Au2HgGeTe4 (I-42m)

This crystal was derived from Cu2HgSiTe4 (I-42m) by replacing Cu by Au, then replacing Si by Ge.

Our DFT code relaxed the cell in r2SCAN, with our DFT code's soft PAW datasets, plane waves to 500 eV, Gaussian smearing of 0.1 eV. A copy was also relaxed with the hybrid HSE06 (our DFT code), PBEsol (our DFT code) and the machine-learned potential PET-MAD-S 1.6.

Computing times, on virtual CPUs of a shared AMD EPYC server
Method | k-points | One run
r2SCAN (our DFT code) | 8×8×8 | 3.4 min on 1 CPU
PBEsol (our DFT code) | 8×8×8 | 2.3 min on 1 CPU
TPSS (VASP) | 8×8×8 | not given
MVS (VASP) | 8×8×8 | not given
HSE03 (VASP) | 4×4×4 | not given
HSE06 (our DFT code) | 8×8×8 | 79 s on 16 CPUs
PET-MAD-S 1.6 | n/a | under 1 s on 1 CPU
One run is the wall time to compute the 8-atom cell from scratch, at fixed geometry with those k-points, plus any analysis of its bands, orbitals and charges, which differs between methods.

HSE06 tends to make a metal's bands too wide and its moments too large, so a GGA is often nearer to measurement. The density of states is a broadened average over interpolated bands, and can be 20% or more from the value at the Fermi level itself.

Property | r2SCAN | HSE06 | PBEsol | PET-MAD-S 1.6
Formation energy (eV/atom) | −0.071 | −0.129 | −0.028 | −0.063
Volume per atom (Å³) | 31.68 | 31.58 | 30.98 | 31.69
Bulk modulus (GPa) | n/a | n/a | 53 | n/a
Density of states at E_F (states/eV per atom) | 0.11 | 0.03 | 0.17 | n/a
Shear modulus (GPa) | n/a | n/a | 15 | n/a
Debye temperature from elasticity (K) | n/a | n/a | 145 | n/a
Highest phonon at Γ (cm⁻¹) | 206 | n/a | 202 | 201

It has no band gap in r2SCAN. It has none in HSE06 either.

At 0 K, r2SCAN finds no imaginary vibration at the zone centre, though PET-MAD-S 1.6 finds a vibration that is very soft or unstable.

The crystal is tetragonal (I-42m). Its primitive cell in extended XYZ format, in Å:
8
Lattice="-3.1974 3.1974 6.1981 3.1974 -3.1974 6.1981 3.1974 3.1974 -6.1981" pbc="T T T"
Ge 0 0 6.198
Au 3.197 0 3.099
Au 0 3.197 3.099
Te 1.502 -1.502 4.603
Te 1.696 1.696 1.595
Te -1.502 1.502 4.603
Te 1.502 1.502 7.794
Hg 0 0 0